Crystal record: Pb2SnTiS6 (Fm-3m)

Pb2SnTiS6 was modelled from Ba2ZrTiO6 (Pm; itself made from BaTiO3 by substitution) by replacing Zr by Sn, then replacing Ba by Pb, then replacing O by S, then relaxing it anew from a structure of space group Fm-3m.

We optimised the atoms and lattice with plane-wave rVV10 in the DFT code, keeping the symmetry.

Computing times, on virtual CPUs of a shared Intel Xeon (Granite Rapids) server
Method | k-points | One run
rVV10 | 4×4×4 | 31 s on 1 CPU
r2SCAN | 4×4×4 | 17 s on 1 CPU
HSE03 | 2×2×2 | 62 s on 1 CPU
One run is the wall time to compute the 10-atom cell from scratch, at fixed geometry with those k-points, plus any analysis of its bands, orbitals and charges, which differs between methods.

A machine-learned potential finds that this structure, once disturbed, distorts and gains at least 224 meV per atom. The formation energy's elemental references include the S8 molecule. The geometry comes from the rVV10 functional, which tends to make lattice constants too large, by up to about 3%.

The crystal is cubic (Fm-3m). Its primitive cell in JSON:
{"lattice_angstrom": [[0.0, 4.9157, 4.9157], [4.9157, 0.0, 4.9157], [4.9157, 4.9157, 0.0]], "species": ["S", "S", "S", "S", "S", "S", "Ti", "Sn", "Pb", "Pb"], "fractional": [[0.2439, 0.7561, 0.2439], [0.2439, 0.2439, 0.7561], [0.7561, 0.2439, 0.2439], [0.7561, 0.2439, 0.7561], [0.7561, 0.7561, 0.2439], [0.2439, 0.7561, 0.7561], [0.0, 0.0, 0.0], [0.5, 0.5, 0.5], [0.25, 0.25, 0.25], [0.75, 0.75, 0.75]]}

Ti has 6 S at 2.40 Å; Sn has 6 S at 2.52 Å.

In rVV10 another structure, of space group Pm, lies 194 meV/atom lower.

Property | rVV10
Formation energy (eV/atom) | −0.541
Volume per atom (Å³) | 23.76

It has no band gap in rVV10.